Relaxed structures: CaMg2

In CaMg2, every Mg atom was replaced by Li or Cd. Each began in the structure of CaMg2, and the atoms and the lattice relaxed within its symmetry.

CaLi2 (P63/mmc), relaxed in PBEsol:
{"group": "P6_3/mmc", "cell": {"a": 6.129, "c": 10.013}, "sites": [["Ca", "4f", "1/3", "2/3", 0.0624], ["Li", "2a", 0, 0, 0], ["Li", "6h", 0.1679, 0.3358, 0.75]]}

CaCd2 (P63/mmc), relaxed in PBEsol:
{"group": "P6_3/mmc", "cell": {"a": 5.982, "c": 9.336}, "sites": [["Ca", "4f", "1/3", "2/3", 0.0601], ["Cd", "2a", 0, 0, 0], ["Cd", "6h", 0.1707, 0.3414, 0.75]]}

CaLi2 (P63/mmc), held on the lattice of CaMg2, relaxed in PBEsol (doubtful: the k-mesh, or the interpolation on it, may be too coarse):
{"group": "P6_3/mmc", "cell": {"a": 6.228, "c": 9.862}, "sites": [["Ca", "4f", "1/3", "2/3", 0.0611], ["Li", "2a", 0, 0, 0], ["Li", "6h", 0.1681, 0.3361, 0.75]]}
